Monoclinic Mo2SSeTe2 from first principles

The starting structure is that of MoTe2 (P6_3/mmc), with 1/4 of the Te replaced by Se and 1/4 of the Te replaced by S in one ordered arrangement.

How was it computed?
Structure relaxed by rVV10 in a DFT program.

Computing times, on virtual CPUs of a shared Intel Xeon (Granite Rapids) server
Method | k-points | One run
rVV10 | 7×4×7 | 2.9 min on 4 CPUs
r2SCAN+rVV10 | 7×4×7 | 5.6 min on 2 CPUs
One run is the wall time to compute the 12-atom cell from scratch, at fixed geometry with those k-points, plus any analysis of its bands, orbitals and charges, which differs between methods.

Spin-orbit coupling is left out of the properties listed below, though the crystal holds Te. The formation energy's elemental references include the S8 molecule. In rVV10, the conduction edge lies off the points of symmetry and was only roughly located, which at times puts the electron mass 10% or more off. The geometry comes from the rVV10 functional, which tends to make lattice constants too large, by up to about 3%. A review of the runs doubts the harmonic-mean electron mass, as the k-points may have missed a band edge, or a crossing of bands.

Where are the atoms?
The crystal is monoclinic (Cm). Its primitive cell in extended XYZ format, in Å:
12
Lattice="0 -3.4395 0 -1.1253 0 5.8305 -12.7334 1.7197 -5.8311" pbc="T T T"
S -5.254 0 0.799
S -11.679 -1.72 -1.398
Se -2.118 0 1.414
Se -4.814 -1.72 -2.125
Mo -10.409 0 -0.205
Mo -4.148 0 2.986
Mo -9.865 -1.72 -3.009
Mo -3.594 -1.72 0.171
Te -11.507 0 -4.394
Te -8.971 0 2.135
Te -8.311 -1.72 -0.738
Te -2.482 -1.72 4.363

What does the calculation predict?
Property | rVV10
Band gap (eV) | 0.52
Formation energy (eV/atom) | −0.454
Volume per atom (Å³) | 23.16
Harmonic-mean electron mass (m_e) | 0.723
Harmonic-mean hole mass (m_e) | 1.46

In rVV10 the gap is indirect; the valence edge is mainly Mo d; the conduction edge is mainly Mo d.